Relaxed structures: Y6GaAs2

The outermost plane of Y on both faces of a (10-10) film of Y6GaAs2 was replaced by Sc, La or Lu. The film has 18 atoms in its cell. They relaxed, at the in-plane lattice that an earlier step gave it.

A (10-10) film of Y6GaAs2, about 14 Å thick (on the ordered crystal's own axes), relaxed in PBEsol:
18
Lattice="7.8256 0 0 0 4.1435 0 0 0 25.327" pbc="T T F"
Y 1.71 0 6.749
Y 4.915 2.072 7.167
As 7.71 2.072 7.475
Ga 4.115 0 9.006
Y 2.113 2.072 9.315
Y 7.186 0 9.456
Y 4.953 2.072 10.898
As 0.111 2.072 11.602
Y 2.402 0 12.098
Y 6.315 0 13.229
As 4.024 2.072 13.725
Y 1.041 2.072 14.429
Y 3.273 0 15.871
Y 6.026 2.072 16.012
Ga 0.202 0 16.321
As 3.797 2.072 17.852
Y 1.002 2.072 18.16
Y 5.623 0 18.578

A (10-10) film of Y6GaAs2, about 14 Å thick (on the ordered crystal's own axes), with Sc for the outermost Y, relaxed in PBEsol:
18
Lattice="7.8256 0 0 0 4.1435 0 0 0 24.829" pbc="T T F"
Sc 1.686 0 6.723
Y 4.929 2.072 6.932
As 7.773 2.072 7.183
Ga 4.103 0 8.729
Y 2.106 2.072 9.087
Y 7.19 0 9.19
Y 4.943 2.072 10.629
As 0.095 2.072 11.353
Y 2.39 0 11.868
Y 6.303 0 12.961
As 4.008 2.072 13.476
Y 1.03 2.072 14.2
Y 3.278 0 15.639
Y 6.019 2.072 15.742
Ga 0.19 0 16.1
As 3.86 2.072 17.646
Y 1.016 2.072 17.896
Sc 5.599 0 18.106

A (10-10) film of Y6GaAs2, about 14 Å thick (on the ordered crystal's own axes), with La for the outermost Y, relaxed in PBEsol:
18
Lattice="7.8256 0 0 0 4.1435 0 0 0 24.829" pbc="T T F"
La 1.694 0 6.253
Y 4.937 2.072 6.919
As 7.683 2.072 7.293
Ga 4.116 0 8.751
Y 2.124 2.072 9.034
Y 7.184 0 9.242
Y 4.952 2.072 10.65
As 0.125 2.072 11.356
Y 2.4 0 11.835
Y 6.312 0 12.994
As 4.037 2.072 13.473
Y 1.04 2.072 14.179
Y 3.271 0 15.586
Y 6.037 2.072 15.795
Ga 0.203 0 16.078
As 3.77 2.072 17.536
Y 1.024 2.072 17.91
La 5.607 0 18.576

A (10-10) film of Y6GaAs2, about 14 Å thick (on the ordered crystal's own axes), with Lu for the outermost Y, relaxed in PBEsol:
18
Lattice="7.8256 0 0 0 4.1435 0 0 0 24.829" pbc="T T F"
Lu 1.736 0 6.604
Y 4.909 2.072 6.928
As 7.722 2.072 7.198
Ga 4.114 0 8.767
Y 2.102 2.072 9.08
Y 7.185 0 9.195
Y 4.953 2.072 10.649
As 0.1 2.072 11.356
Y 2.396 0 11.852
Y 6.308 0 12.977
As 4.012 2.072 13.473
Y 1.04 2.072 14.18
Y 3.272 0 15.634
Y 6.015 2.072 15.749
Ga 0.201 0 16.062
As 3.809 2.072 17.631
Y 0.996 2.072 17.901
Lu 5.648 0 18.225
